NbTa2W3 (P2/m)

NbTa2W3 was derived from TiTa2W3 (P2/m; itself made from TaW by substitution) by replacing Ti by Nb.

The geometry is from r2SCAN (500 eV cutoff) under symmetry constraints. Values from the hybrid HSE06 follow a separate relaxation.

Computing times, on virtual CPUs of a shared Intel Xeon server
Method | k-points | One run
r2SCAN | 13×8×5 | 2.7 min on 1 CPU
r2SCAN+SOC | 13×8×5 | 2.7 min on 2 CPUs
HSE06 | 11×7×4 | 77 s on 4 CPUs
One run is the wall time to compute the 6-atom cell from scratch, at fixed geometry with those k-points, plus any analysis of its bands, orbitals and charges, which differs between methods.

The plasma energy is the unscreened one, from the bands' slopes on the Fermi surface, which was sampled on a fine grid of its own, and not on the k-mesh. It is not the plasmon's energy, which is shifted by transitions between bands. Among metals that have been measured, Drude fits to optical data mostly come within 10% of such values for simple and noble metals. They are up to about 40% lower for transition metals and their compounds, and lower still for strongly correlated ones. The mean over directions is a root mean square. Spin-orbit coupling can matter with Ta and W: in tests on metals with 5d elements, it lowered the plasma energy by 5% typically and 17% at most. The resistivity is only the part that phonons cause in a perfect, ordered crystal, by the Boltzmann equation with harmonic phonons and no thermal expansion. In tests, half of 74 compounds measured 1.1 to 2 times r2SCAN's value, or 1.2 to 2.1 times PBEsol's, in part from their defects. A quarter measured more, carbides often several times as much, and a few about a third less than was computed. Spin-orbit coupling is left out, and can matter with Ta or W: in tests with Ta, W, Re, Ir and Pt, leaving it out put the resistivity 4 to 36% low. The mean over directions is the inverse of the mean conductivity, and is near a polycrystal's value. HSE06 tends to make a metal's bands too wide and its moments too large, so a GGA is often nearer to measurement.

The crystal is monoclinic (P2/m). Its primitive cell in POSCAR format:
NbTa2W3
1.0
2.8059 0 0.0084
0 4.5334 0
-0.0551 0 7.91
Nb Ta W
1 2 3
Direct
0 0 0.5
0.6695 0 0.8333
0.3305 0 0.1667
0.3288 0.5 0.6669
0.6712 0.5 0.3331
0 0.5 0

At 0 K, r2SCAN finds no imaginary vibration in a supercell of 180 atoms.

Method | Formation energy (eV/atom) | Volume per atom (Å³) | Resistivity from phonons at 300 K (mean over directions), in μΩ cm | Drude plasma energy (mean over directions), in eV
r2SCAN | −0.052 | 16.77 | 8.6 | 7.42
HSE06 | −0.051 | 16.69 | n/a | n/a

It has no band gap in r2SCAN, and the states at the Fermi level are mainly W d and Ta d. It has none in HSE06 either.